Ru2TaNbO8 (Immm)

Ru2TaNbO8 was built from RuNbO4 (Cmmm; itself made from RuO2 by substitution) by replacing 50% of the Nb by Ta in an ordered pattern.

Structure relaxed by PBEsol in the program VASP. Also run on that structure: r2SCAN (VASP). Relaxed separately: the machine-learned potential MACE-MPA-0.

Computing times, on virtual CPUs of a shared server
Method | k-points | One run
PBEsol (VASP) | 7×7×7 | 1.8 min on 4 CPUs
r2SCAN (VASP) | 7×7×7 | 2.2 min on 8 CPUs
MACE-MPA-0 | n/a | under 1 s on 1 CPU
One run is the wall time to compute the 12-atom cell from scratch, at fixed geometry with those k-points, plus any analysis of its bands, orbitals and charges, which differs between methods.

The density of states is a broadened average over interpolated bands, and can be 20% or more from the value at the Fermi level itself.

Property | PBEsol | MACE-MPA-0 | r2SCAN
Formation energy (eV/atom) | −1.954 | −1.975 | n/a
Volume per atom (Å³) | 11.06 | 11.65 | n/a
Bulk modulus (GPa) | n/a | 202 | n/a
Density of states within 0.4 eV of E_F (states/eV per atom) | 0.64 | n/a | 0.57

It has no band gap in PBEsol, and the states at the Fermi level are mainly Ru d.

At 0 K, MACE-MPA-0 finds it unstable, with imaginary vibration at the zone centre (down to 83i cm⁻¹).

{"space_group": "Immm (No. 71)", "abc_angstrom": [6.207, 6.486, 6.593], "angles": [90, 90, 90], "sites": [["O", "8m", 0.2488, 0, 0.1945], ["O", "4h", 0, 0.1931, 0.5], ["O", "4g", 0, 0.3065, 0], ["Ta", "2a", 0, 0, 0], ["Nb", "2b", 0.5, 0, 0], ["Ru", "4f", 0.2495, 0, 0.5]]}